Relaxed structures: NaBiS2

Films of NaBiS2 with (11-20) faces were cut to different thicknesses. Each has the bulk's composition, and bare surfaces. Indices refer to the conventional cell of the ordered crystal (R-3m). On the cubic axes of the simpler crystal in which Na and Bi aren't told apart, (11-20) is of the type {110}. The in-plane lattice was held at the bulk's, and all atoms relaxed.

NaBiS2 (R-3m), relaxed in r2SCAN:
{"group": "R-3m", "cell": {"a": 4.044, "c": 20.249}, "sites": [["Bi", "3a", 0, 0, 0], ["Na", "3b", 0, 0, 0.5], ["S", "6c", 0, 0, 0.2537]]}

The (11-20) surface of NaBiS2 (R-3m), 4.1 Å film, relaxed in r2SCAN:
8
Lattice="7.1421 -0.0079 0 -2.2823 6.6218 0 0 0 15.0353" pbc="T T F"
Na 3.571 -0.004 6.727
S 1.113 1.539 6.695
Bi -1.141 3.311 6.687
S 3.747 5.075 6.695
Bi 0 0 8.349
S 4.888 1.764 8.34
Na 2.43 3.307 8.308
S -0.028 4.85 8.34

The (11-20) surface of NaBiS2 (R-3m), 8.1 Å film, relaxed in r2SCAN:
16
Lattice="7.1421 -0.0079 0 -2.2823 6.6218 0 0 0 19.1059" pbc="T T F"
Na 3.571 -0.004 6.527
S 1.123 1.609 6.558
Bi -1.141 3.311 6.619
S 3.737 5.005 6.558
Bi 0 0 8.22
S 4.851 1.72 8.268
S 0.009 4.894 8.268
Na 2.43 3.307 8.354
Na 3.571 -0.004 10.752
S 1.15 1.583 10.838
S 3.709 5.031 10.838
Bi -1.141 3.311 10.885
Bi 0 0 12.487
S 4.878 1.694 12.548
S -0.018 4.92 12.548
Na 2.43 3.307 12.579

The (11-20) surface of NaBiS2 (R-3m), 12.2 Å film, relaxed in r2SCAN:
24
Lattice="7.1421 -0.0079 0 -2.2823 6.6218 0 0 0 23.1764" pbc="T T F"
Na 3.571 -0.004 6.526
S 1.124 1.624 6.535
S 3.736 4.99 6.535
Bi -1.141 3.311 6.611
Bi 0 0 8.212
S 4.859 1.728 8.29
S 0.001 4.886 8.29
Na 2.43 3.307 8.4
Na 3.571 -0.004 10.587
S 1.157 1.642 10.697
S 3.703 4.972 10.697
Bi -1.141 3.311 10.756
Bi 0 0 12.421
S 4.844 1.661 12.479
S 0.016 4.953 12.479
Na 2.43 3.307 12.589
Na 3.571 -0.004 14.776
S 1.142 1.575 14.886
S 3.718 5.039 14.886
Bi -1.141 3.311 14.964
Bi 0 0 16.566
S 4.877 1.679 16.641
S -0.017 4.935 16.641
Na 2.43 3.307 16.65

The (11-20) surface of NaBiS2 (R-3m), 12.2 Å film, relaxed in PBE:
24
Lattice="7.2125 0 0 -2.2974 6.6656 0 0 0 23.1764" pbc="T T F"
Na 3.606 0 6.526
S 1.123 1.635 6.481
S 3.792 5.03 6.481
Bi -1.149 3.333 6.591
Bi 0 0 8.187
S 4.917 1.744 8.286
Na 2.458 3.333 8.324
S -0.001 4.921 8.286
Na 3.606 0 10.633
S 1.156 1.644 10.673
Bi -1.149 3.333 10.747
S 3.759 5.021 10.673
Bi 0 0 12.43
S 4.908 1.689 12.503
Na 2.458 3.333 12.544
S 0.007 4.977 12.503
Na 3.606 0 14.853
S 1.147 1.588 14.89
S 3.768 5.077 14.89
Bi -1.149 3.333 14.99
Bi 0 0 16.585
S 4.94 1.698 16.696
Na 2.458 3.333 16.65
S -0.025 4.968 16.696

The (11-20) surface of NaBiS2 (R-3m), 16.3 Å film, relaxed in r2SCAN:
32
Lattice="7.1421 -0.0079 0 -2.2823 6.6218 0 0 0 27.247" pbc="T T F"
Na 3.571 -0.004 6.536
S 1.122 1.629 6.538
S 3.738 4.985 6.538
Bi -1.141 3.311 6.621
Bi 0 0 8.226
S 4.86 1.728 8.311
S 0 4.886 8.311
Na 2.43 3.307 8.418
Na 3.571 -0.004 10.587
S 1.159 1.65 10.665
Bi -1.141 3.311 10.713
S 3.701 4.964 10.665
Bi 0 0 12.438
S 4.856 1.679 12.5
S 0.004 4.935 12.5
Na 2.43 3.307 12.604
Na 3.571 -0.004 14.643
S 1.145 1.624 14.747
S 3.715 4.99 14.747
Bi -1.141 3.311 14.809
Bi 0 0 16.534
S 4.842 1.653 16.582
S 0.018 4.961 16.582
Na 2.43 3.307 16.66
Na 3.571 -0.004 18.829
S 1.141 1.575 18.936
S 3.719 5.039 18.936
Bi -1.141 3.311 19.021
Bi 0 0 20.626
S 4.879 1.674 20.709
Na 2.43 3.307 20.711
S -0.019 4.939 20.709

The (11-20) surface of NaBiS2 (R-3m), 16.3 Å film, relaxed in PBE:
32
Lattice="7.2125 0 0 -2.2974 6.6656 0 0 0 27.247" pbc="T T F"
Na 3.606 0 6.527
S 1.121 1.642 6.478
S 3.794 5.024 6.478
Bi -1.149 3.333 6.593
Bi 0 0 8.195
S 4.917 1.744 8.299
Na 2.458 3.333 8.343
S -0.002 4.922 8.299
Na 3.606 0 10.61
S 1.158 1.656 10.631
S 3.757 5.01 10.631
Bi -1.149 3.333 10.691
Bi 0 0 12.438
S 4.917 1.702 12.508
S -0.002 4.964 12.508
Na 2.458 3.333 12.562
Na 3.606 0 14.685
S 1.147 1.631 14.739
S 3.769 5.035 14.739
Bi -1.149 3.333 14.809
Bi 0 0 16.556
S 4.906 1.677 16.616
Na 2.458 3.333 16.637
S 0.01 4.989 16.616
Na 3.606 0 18.904
S 1.147 1.589 18.948
S 3.768 5.077 18.948
Bi -1.149 3.333 19.052
Bi 0 0 20.654
Na 2.458 3.333 20.72
S 4.943 1.691 20.769
S -0.028 4.974 20.769
